Crystal record: Sn3Ge5Se2Te6 (Cm)

The starting structure is that of GeTe (R3m), with 3/8 of the Ge replaced by Sn and 1/4 of the Te replaced by Se in one ordered arrangement.

Structure relaxed by PBEsol in the program VASP. Also run on that structure: TASK (GPAW). Relaxed separately: the machine-learned potential PET-OMat-S.

Computing times, on virtual CPUs of a shared Intel Xeon server
Method | k-points | One run
PBEsol (VASP) | 8×8×1 | not given
r2SCAN (GPAW) | 8×8×1 | 18 min on 8 CPUs
TASK (GPAW) | 8×8×1 | 2.6 min on 8 CPUs
HSE06 (VASP) | 5×5×1 | not given
PET-OMat-S | n/a | under 1 s on 1 CPU
One run is the wall time to compute the 16-atom cell from scratch, at fixed geometry with those k-points, plus any analysis of its bands, orbitals and charges, which differs between methods.

Spin-orbit coupling is left out of the properties listed below, though the crystal holds Te. TASK is a meta-GGA for band gaps, whose exchange depends strongly on the kinetic energy density, with LDA correlation.

data_Sn3Ge5Se2Te6
_symmetry_space_group_name_H-M 'Cm'
_symmetry_Int_Tables_number 8
_cell_length_a 7.414
_cell_length_b 4.206
_cell_length_c 27.639
_cell_angle_alpha 90
_cell_angle_beta 94.46
_cell_angle_gamma 90
loop_
_atom_site_label
_atom_site_fract_x
_atom_site_fract_y
_atom_site_fract_z
Ge1 0.7489 0 0.2586
Ge2 0.1281 0 0.3806
Ge3 0.5011 0 0.5029
Ge4 0.2642 0 0.7501
Ge5 0.6271 0 0.8569
Se1 0.5351 0 0.6927
Se2 0.9042 0 0.8013
Sn1 0.986 0 0.9882
Sn2 0.3631 0 0.1279
Sn3 0.8736 0 0.6344
Te1 0.6579 0 0.056
Te2 0.0382 0 0.1955
Te3 0.4126 0 0.3169
Te4 0.7871 0 0.4392
Te5 0.1609 0 0.5614
Te6 0.2809 0 0.9164

Method | Band gap (eV) | Formation energy (eV/atom) | Volume per atom (Å³) | Bulk modulus (GPa)
PBEsol | 0.00 | −0.191 | 26.85 | n/a
PET-OMat-S | n/a | −0.196 | 29.22 | 29
TASK | 0.13 | n/a | n/a | n/a

It has no band gap in PBEsol.

At 0 K, PET-OMat-S finds no imaginary vibration in a supercell of 64 atoms.